Tetragonal Al6P5As from first principles

Al6P5As was derived from Ga6P5As (P-4m2; itself made from GaP by substitution) by replacing Ga by Al.

Method
Structure relaxed by PBEsol in the program Quantum ESPRESSO. Also run on that structure: the hybrid HSE06@PBE (GPAW). Relaxed separately: the machine-learned potential SevenNet-0.

Computing times, on virtual CPUs of a shared server
Method | k-points | One run
PBEsol (Quantum ESPRESSO) | 7×7×2 | 2.6 min on 2 CPUs
HSE06@PBE (GPAW) | 4×4×1 | not given
SevenNet-0 | n/a | under 1 s on 1 CPU
One run is the wall time to compute the 12-atom cell from scratch, at fixed geometry with those k-points, plus any analysis of its bands, orbitals and charges, which differs between methods.

The formation energy's elemental references include orthorhombic P.

Structure
The crystal is tetragonal (P-4m2). Its primitive cell in POSCAR format:
Al6P5As
1.0
3.8918 0 0
0 0 -3.8918
0 16.497 0
P Al As
5 6 1
Direct
0 0 0.1708
0.5 0.5 0.3355
0 0 0.5
0.5 0.5 0.6645
0 0 0.8292
0.5 0 0.7468
0 0.5 0.9116
0.5 0 0.0884
0 0.5 0.2532
0.5 0 0.4177
0 0.5 0.5823
0.5 0.5 0

Stability
At 0 K, SevenNet-0 finds no imaginary vibration in a supercell of 48 atoms.

Properties
Band gap (eV): PBEsol gives 1.30, HSE06@PBE gives 2.12
Formation energy (eV/atom): PBEsol gives −0.552, SevenNet-0 gives −0.624
Volume per atom (Å³): PBEsol gives 20.82, SevenNet-0 gives 21.22
Bulk modulus (GPa): SevenNet-0 gives 85
Harmonic-mean electron mass (m_e): PBEsol gives 0.308
Harmonic-mean hole mass (m_e): PBEsol gives 0.33

In PBEsol the gap is indirect; the valence edge is mainly P p and As p. mBJ in the program VASP has no result, as it failed a test of convergence.